Relaxed structures: CaWO4

Biaxial strain was applied to CaWO4 in the (001) plane. Positive strain is tensile. The atoms and the rest of the lattice relaxed, so that the only stress is the imposed one.

CaWO4 (I41/a), -1% biaxial strain in the (001) plane, relaxed in PBE (VASP):
{"group": "I4_1/a", "origin": 2, "cell": {"a": 5.261, "c": 11.615}, "sites": [["Ca", "4b", 0, 0.25, 0.625], ["O", "16f", 0.1529, 0.4939, 0.21], ["W", "4a", 0, 0.25, 0.125]]}

CaWO4 (I41/a), -2% biaxial strain in the (001) plane, relaxed in PBE (VASP):
{"group": "I4_1/a", "origin": 2, "cell": {"a": 5.208, "c": 11.711}, "sites": [["Ca", "4a", 0, 0.25, 0.125], ["O", "16f", 0.1552, 0.4953, 0.7094], ["W", "4b", 0, 0.25, 0.625]]}

CaWO4 (I41/a), -3% biaxial strain in the (001) plane, relaxed in PBE (VASP):
{"group": "I4_1/a", "origin": 2, "cell": {"a": 5.155, "c": 11.817}, "sites": [["Ca", "4b", 0, 0.25, 0.625], ["O", "16f", 0.1568, 0.4968, 0.2089], ["W", "4a", 0, 0.25, 0.125]]}

CaWO4 (I41/a), -3% biaxial strain in the (001) plane, other dimensions held, relaxed in PBE (VASP):
{"group": "I4_1/a", "origin": 2, "cell": {"a": 5.155, "c": 11.524}, "sites": [["Ca", "4b", 0, 0.25, 0.625], ["O", "16f", 0.159, 0.4954, 0.2109], ["W", "4a", 0, 0.25, 0.125]]}
